Tetragonal Ti7Cr from first principles

Ti7Cr was built from V7Cr (I4/mmm) by replacing V by Ti.

Method
We optimised the atoms and lattice with plane-wave r2SCAN, keeping the symmetry. For comparison we relaxed it with the hybrid HSE06 and PBEsol.

Computing times, on virtual CPUs of a shared AMD EPYC server
Method | k-points | One run
r2SCAN | 10×10×10 | 80 s on 1 CPU
PBEsol | 10×10×10 | 56 s on 1 CPU
r2SCAN+rVV10 | 10×10×10 | 61 s on 1 CPU
HSE06 | 8×8×8 | 53 s on 8 CPUs
HSE12s | 8×8×8 | 64 s on 8 CPUs
One run is the wall time to compute the 8-atom cell from scratch, at fixed geometry with those k-points, plus any analysis of its bands, orbitals and charges, which differs between methods.

A machine-learned potential finds that this structure, once disturbed, distorts and gains at least 29 meV per atom. The properties listed below are for a state with no moment on Cr. HSE06 tends to make a metal's bands too wide and its moments too large, so a GGA is often nearer to measurement. The density of states is a broadened average over interpolated bands, and can be 20% or more from the value at the Fermi level itself.

Structure
The crystal is tetragonal (I4/mmm). Its primitive cell in JSON:
{"lattice_angstrom": [[0.0, -4.4671, 0.0], [-4.4671, 0.0, 0.0], [2.2336, -2.2336, -6.5355]], "species": ["Ti", "Ti", "Ti", "Ti", "Ti", "Ti", "Ti", "Cr"], "fractional": [[0.0, 0.0, 0.0], [0.2489, 0.7511, 0.5023], [0.7511, 0.2489, 0.4977], [0.612, 0.888, 0.7759], [0.388, 0.112, 0.2241], [0.112, 0.388, 0.7759], [0.888, 0.612, 0.2241], [0.5, 0.5, 0.0]]}

Properties
Formation energy (eV/atom): r2SCAN gives 0.161, HSE06 gives 0.315, PBEsol gives 0.096
Volume per atom (Å³): r2SCAN gives 16.30, HSE06 gives 16.31, PBEsol gives 15.72
Density of states at E_F (states/eV per atom): r2SCAN gives 1.74, HSE06 gives 1.18, PBEsol gives 1.77
Highest phonon at Γ (cm⁻¹): PBEsol gives 268

It has no band gap in r2SCAN, and the states at the Fermi level are mainly Ti d. It has none in HSE06 or HSE12s either.

Stability
At 0 K, r2SCAN finds a vibration that is very soft or unstable. In r2SCAN it is unstable against its elements.